Crystal record: Hg3Zn3SeS3Te2 (Cm)

This crystal was built from Hg3Zn3Se4Te2 (Cm; itself made from ZnSe by substitution) by replacing 75% of the Se by S in an ordered pattern.

How was it computed?
We optimised the atoms and lattice with plane-wave r2SCAN in our DFT code, keeping the symmetry. We then ran the hybrid HSE06 (VASP) on the result. For comparison we relaxed it with PBEsol (our DFT code).

Computing times, on virtual CPUs of a shared AMD EPYC server
Method | k-points | One run
r2SCAN (our DFT code) | 6×6×3 | 3.5 min on 1 CPU
PBEsol (our DFT code) | 6×6×3 | 2.4 min on 1 CPU
TASK (VASP) | 6×6×3 | not given
r2SCAN+D3(BJ) (our DFT code) | 6×6×3 | 95 s on 1 CPU
HSE06 (VASP) | 4×4×2 | not given
One run is the wall time to compute the 12-atom cell from scratch, at fixed geometry with those k-points, plus any analysis of its bands, orbitals and charges, which differs between methods.

Spin-orbit coupling is left out of the properties listed below, though the crystal holds Hg and Te. The formation energy's elemental references include the S8 molecule.

What does the calculation predict?
Property | Method and value
Band gap (eV) | r2SCAN gives 0.39, HSE06 gives 0.90, PBEsol gives 0.00
Formation energy (eV/atom) | r2SCAN gives −0.456, PBEsol gives −0.356
Volume per atom (Å³) | r2SCAN gives 26.17, PBEsol gives 25.54
Bulk modulus (GPa) | PBEsol gives 56
Harmonic-mean electron mass (m_e) | r2SCAN gives 0.064

In r2SCAN the valence edge is mainly Te p and S p; the conduction edge is mainly Hg s and Zn s.

What is known of its stability?
At 0 K, r2SCAN finds no imaginary vibration at the zone centre.

Where are the atoms?
The crystal is monoclinic (Cm). Its primitive cell in POSCAR format:
Hg3Zn3SeS3Te2
1.0
0 -4.2038 0
-7.7289 2.1019 0.0126
2.7065 0 -9.6691
Zn S Se Te Hg
3 3 1 2 3
Direct
0.541 0.082 0.0992
0.2858 0.5716 0.0787
0.2265 0.4529 0.452
0.4303 0.8606 0.2249
0.4873 0.9746 0.8557
0.8107 0.6215 0.5005
0.1017 0.2033 0.5634
0.1468 0.2936 0.1825
0.7747 0.5494 0.9244
0.893 0.7861 0.7582
0.6108 0.2216 0.7316
0.9414 0.8828 0.3789